Relaxed structures: ScAgGa

The amount of Pd in ScAgGa was varied, by putting it in place of one Ag atom in cells of 36, 18 and 12 atoms. In each cell the atoms and the lattice relaxed.

ScAgGa (P-6m2), relaxed in HSE12s:
{"group": "P-6m2", "cell": {"a": 4.487, "c": 3.224}, "sites": [["Ag", "1d", "1/3", "2/3", 0.5], ["Ga", "1f", "2/3", "1/3", 0.5], ["Sc", "1a", 0, 0, 0]]}

ScAgGa (P-6m2), relaxed in HSE06:
{"group": "P-6m2", "cell": {"a": 4.478, "c": 3.22}, "sites": [["Ag", "1d", "1/3", "2/3", 0.5], ["Ga", "1f", "2/3", "1/3", 0.5], ["Sc", "1a", 0, 0, 0]]}

Pd substituting for Ag in ScAgGa (P-6m2), 8.33% Pd, relaxed in r2SCAN:
{"group": "P-6m2", "cell": {"a": 8.934, "c": 9.519}, "sites": [["Ag", "2g", 0, 0, 0.3349], ["Ag", "3j", 0, 0.5, 0], ["Ag", "6n", 0.5005, 0.0009, 0.3304], ["Ga", "1e", "2/3", "1/3", 0], ["Ga", "2i", "2/3", "1/3", 0.3278], ["Ga", "3j", 0.1653, 0.3305, 0], ["Ga", "6n", 0.1671, 0.3342, 0.3374], ["Pd", "1a", 0, 0, 0], ["Sc", "1d", "1/3", "2/3", 0.5], ["Sc", "2h", "1/3", "2/3", 0.1661], ["Sc", "3k", 0.3367, 0.1683, 0.5], ["Sc", "6n", 0.3243, 0.1621, 0.1642]]}

Pd substituting for Ag in ScAgGa (P-6m2), 8.33% Pd, relaxed in PBEsol:
{"group": "P-6m2", "cell": {"a": 8.872, "c": 9.397}, "sites": [["Ag", "2g", 0, 0, 0.3343], ["Ag", "3j", 0, 0.5, 0], ["Ag", "6n", 0.5004, 0.0008, 0.3306], ["Ga", "1e", "2/3", "1/3", 0], ["Ga", "2i", "2/3", "1/3", 0.3285], ["Ga", "3j", 0.1653, 0.3307, 0], ["Ga", "6n", 0.167, 0.3341, 0.3367], ["Pd", "1a", 0, 0, 0], ["Sc", "1d", "1/3", "2/3", 0.5], ["Sc", "2h", "1/3", "2/3", 0.1661], ["Sc", "3k", 0.3361, 0.168, 0.5], ["Sc", "6n", 0.3251, 0.1625, 0.1643]]}

Pd substituting for Ag in ScAgGa (P-6m2), 8.33% Pd, relaxed in r2SCAN+SOC:
{"group": "P-6m2", "cell": {"a": 8.929, "c": 9.523}, "sites": [["Ag", "2g", 0, 0, 0.3348], ["Ag", "3j", 0, 0.5, 0], ["Ag", "6n", 0.5005, 0.0009, 0.3304], ["Ga", "1e", "2/3", "1/3", 0], ["Ga", "2i", "2/3", "1/3", 0.3282], ["Ga", "3j", 0.1653, 0.3306, 0], ["Ga", "6n", 0.1671, 0.3342, 0.3376], ["Pd", "1a", 0, 0, 0], ["Sc", "1d", "1/3", "2/3", 0.5], ["Sc", "2h", "1/3", "2/3", 0.1661], ["Sc", "3k", 0.3366, 0.1683, 0.5], ["Sc", "6n", 0.3242, 0.1621, 0.1642]]}

Pd substituting for Ag in ScAgGa (P-6m2), 8.33% Pd, relaxed in HSE12s:
{"group": "P-6m2", "cell": {"a": 8.972, "c": 9.607}, "sites": [["Ag", "2g", 0, 0, 0.3354], ["Ag", "3j", 0.0002, 0.5001, 0], ["Ag", "6n", 0.5005, 0.0009, 0.3299], ["Ga", "1e", "2/3", "1/3", 0], ["Ga", "2i", "2/3", "1/3", 0.3275], ["Ga", "3j", 0.1649, 0.3299, 0], ["Ga", "6n", 0.1671, 0.3342, 0.3377], ["Pd", "1a", 0, 0, 0], ["Sc", "1d", "1/3", "2/3", 0.5], ["Sc", "2h", "1/3", "2/3", 0.1659], ["Sc", "3k", 0.3373, 0.1687, 0.5], ["Sc", "6n", 0.3235, 0.1617, 0.1641]]}

Pd substituting for Ag in ScAgGa (P-6m2), 8.33% Pd, relaxed in HSE06:
{"group": "P-6m2", "cell": {"a": 8.949, "c": 9.609}, "sites": [["Ag", "2g", 0, 0, 0.3347], ["Ag", "3j", 0.0003, 0.5001, 0], ["Ag", "6n", 0.5004, 0.0009, 0.3299], ["Ga", "1e", "2/3", "1/3", 0], ["Ga", "2i", "2/3", "1/3", 0.3278], ["Ga", "3j", 0.1651, 0.3302, 0], ["Ga", "6n", 0.1671, 0.3342, 0.3379], ["Pd", "1a", 0, 0, 0], ["Sc", "1d", "1/3", "2/3", 0.5], ["Sc", "2h", "1/3", "2/3", 0.166], ["Sc", "3k", 0.3372, 0.1686, 0.5], ["Sc", "6n", 0.3239, 0.1619, 0.164]]}

Pd substituting for Ag in ScAgGa (P-6m2), 16.7% Pd, relaxed in r2SCAN:
{"group": "R32", "cell": {"a": 7.702, "c": 19.154}, "sites": [["Ag", "3b", 0, 0, 0.5], ["Ag", "6c", 0, 0, 0.1677], ["Ag", "6c", 0, 0, 0.3337], ["Ga", "9d", 0, 0.3315, 0], ["Ga", "9e", 0, 0.332, 0.5], ["Pd", "3a", 0, 0, 0], ["Sc", "18f", 0.0003, 0.6738, 0.918]]}

Pd substituting for Ag in ScAgGa (P-6m2), 16.7% Pd, relaxed in PBEsol:
{"group": "R32", "cell": {"a": 7.665, "c": 18.803}, "sites": [["Ag", "3b", 0, 0, 0.5], ["Ag", "6c", 0, 0, 0.1672], ["Ag", "6c", 0, 0, 0.3339], ["Ga", "9d", 0, 0.3313, 0], ["Ga", "9e", 0, 0.3321, 0.5], ["Pd", "3a", 0, 0, 0], ["Sc", "18f", 0.0006, 0.6731, 0.9179]]}

Pd substituting for Ag in ScAgGa (P-6m2), 16.7% Pd, relaxed in r2SCAN+SOC:
{"group": "R32", "cell": {"a": 7.699, "c": 19.157}, "sites": [["Ag", "3b", 0, 0, 0.5], ["Ag", "6c", 0, 0, 0.1677], ["Ag", "6c", 0, 0, 0.3337], ["Ga", "9d", 0, 0.3315, 0], ["Ga", "9e", 0, 0.332, 0.5], ["Pd", "3a", 0, 0, 0], ["Sc", "18f", 0.0003, 0.6738, 0.918]]}

Pd substituting for Ag in ScAgGa (P-6m2), 16.7% Pd, relaxed in HSE12s:
{"group": "R32", "cell": {"a": 7.74, "c": 19.276}, "sites": [["Ag", "3a", 0, 0, 0], ["Ag", "6c", 0, 0, 0.1663], ["Ag", "6c", 0, 0, 0.3317], ["Ga", "9d", 0, 0.332, 0], ["Ga", "9e", 0, 0.3311, 0.5], ["Pd", "3b", 0, 0, 0.5], ["Sc", "18f", 0.0001, 0.6745, 0.418]]}

Pd substituting for Ag in ScAgGa (P-6m2), 16.7% Pd, relaxed in HSE06:
{"group": "R32", "cell": {"a": 7.73, "c": 19.232}, "sites": [["Ag", "3b", 0, 0, 0.5], ["Ag", "6c", 0, 0, 0.168], ["Ag", "6c", 0, 0, 0.3338], ["Ga", "9d", 0, 0.3313, 0], ["Ga", "9e", 0, 0.332, 0.5], ["Pd", "3a", 0, 0, 0], ["Sc", "18f", 0.0001, 0.6743, 0.918]]}

Pd substituting for Ag in ScAgGa (P-6m2), 25% Pd, relaxed in r2SCAN:
12
Lattice="-4.4459 0 -3.1812 4.4459 0 -3.1812 0 -7.6855 3.1812" pbc="T T T"
Ga 0 -2.543 -4.772
Sc 0 -7.624 -3.168
Ga -2.195 -6.397 -1.591
Ga 2.195 -6.397 -1.591
Pd 0 -5.129 -1.591
Ga 0 -2.596 -1.591
Ag -2.212 -1.286 -1.591
Ag 2.212 -1.286 -1.591
Sc 0 -7.624 -0.013
Sc -2.223 -3.899 0
Sc 2.223 -3.899 0
Ag 0 -5.118 1.591

Pd substituting for Ag in ScAgGa (P-6m2), 25% Pd, relaxed in PBEsol:
12
Lattice="-4.4227 0 -3.1241 4.4227 0 -3.1241 0 -7.6506 3.1241" pbc="T T T"
Ga 0 -2.534 -4.686
Sc 0 -7.595 -3.113
Ga -2.185 -6.368 -1.562
Ga 2.185 -6.368 -1.562
Pd 0 -5.104 -1.562
Ga 0 -2.582 -1.562
Ag -2.202 -1.279 -1.562
Ag 2.202 -1.279 -1.562
Sc 0 -7.595 -0.011
Sc -2.211 -3.878 0
Sc 2.211 -3.878 0
Ag 0 -5.096 1.562

Pd substituting for Ag in ScAgGa (P-6m2), 25% Pd, relaxed in r2SCAN+SOC:
12
Lattice="-4.4451 0 -3.1795 4.4451 0 -3.1795 0 -7.6844 3.1795" pbc="T T T"
Ga 0 -2.542 -4.769
Sc 0 -7.623 -3.166
Ga -2.195 -6.396 -1.59
Ga 2.195 -6.396 -1.59
Pd 0 -5.129 -1.59
Ga 0 -2.596 -1.59
Ag -2.211 -1.286 -1.59
Ag 2.211 -1.286 -1.59
Sc 0 -7.623 -0.013
Sc -2.223 -3.899 0
Sc 2.223 -3.899 0
Ag 0 -5.117 1.59

Pd substituting for Ag in ScAgGa (P-6m2), 25% Pd, relaxed in HSE12s:
12
Lattice="-4.469 0 -3.2 4.469 0 -3.2 0 -7.7206 3.2" pbc="T T T"
Ga 0 -2.552 -4.8
Sc 0 -7.655 -3.186
Ga -2.202 -6.423 -1.6
Ga 2.202 -6.423 -1.6
Pd 0 -5.158 -1.6
Ga 0 -2.616 -1.6
Ag -2.22 -1.291 -1.6
Ag 2.22 -1.291 -1.6
Sc 0 -7.655 -0.014
Sc -2.235 -3.919 0
Sc 2.235 -3.919 0
Ag 0 -5.142 1.6

Pd substituting for Ag in ScAgGa (P-6m2), 25% Pd, relaxed in HSE06:
12
Lattice="-4.464 0 -3.1933 4.464 0 -3.1933 0 -7.7107 3.1933" pbc="T T T"
Ga 0 -2.55 -4.79
Sc 0 -7.646 -3.179
Ga -2.203 -6.416 -1.597
Ga 2.203 -6.416 -1.597
Pd 0 -5.151 -1.597
Ga 0 -2.61 -1.597
Ag -2.219 -1.29 -1.597
Ag 2.219 -1.29 -1.597
Sc 0 -7.646 -0.014
Sc -2.232 -3.913 0
Sc 2.232 -3.913 0
Ag 0 -5.135 1.597
